Crystal record: Ba3Ti2SnO9 (Cmmm)

The starting structure is that of BaTiO3 (Pm-3m), with 1/3 of the Ti replaced by Sn in one ordered arrangement.

We optimised the atoms and lattice with plane-wave PBE in VASP, keeping the symmetry. For comparison we relaxed it with the machine-learned potential MACE-MPA-0.

Computing times, on virtual CPUs of a shared server
Method | k-points | One run
PBE (VASP) | 4×4×6 | 4.6 min on 2 CPUs
MACE-MPA-0 | n/a | under 1 s on 1 CPU
One run is the wall time to compute the 15-atom cell from scratch, at fixed geometry with those k-points, plus any analysis of its bands, orbitals and charges, which differs between methods.

A machine-learned potential finds that this structure, once disturbed, distorts and gains at least 10 meV per atom.

The crystal is orthorhombic, Cmmm (No. 65), with a = 5.770 Å, b = 17.309 Å, c = 4.096 Å. Its sites are O 4e (1/4, 1/4, 0), 4j (0, 0.1689, 1/2), 8p (0.242, 0.0863, 0), 2c (0, 1/2, 1/2); Ti 4i (0, 0.1678, 0); Sn 2b (0, 1/2, 0); Ba 4j (0, 0.3304, 1/2), 2d (0, 0, 1/2). Ti has 6 O at 1.98 to 2.05 Å; Sn has 6 O at 2.05 to 2.11 Å.

Property | Method and value
Band gap (eV) | PBE gives 2.20
Formation energy (eV/atom) | PBE gives −2.779, MACE-MPA-0 gives −2.916
Volume per atom (Å³) | PBE gives 13.64, MACE-MPA-0 gives 13.57
Harmonic-mean hole mass (m_e) | PBE gives 1.21

In PBE the gap is indirect; the valence edge is mainly O p; the conduction edge is mainly Ti d.

At 0 K, MACE-MPA-0 finds it unstable, with imaginary vibration at the zone centre (down to 267i cm⁻¹).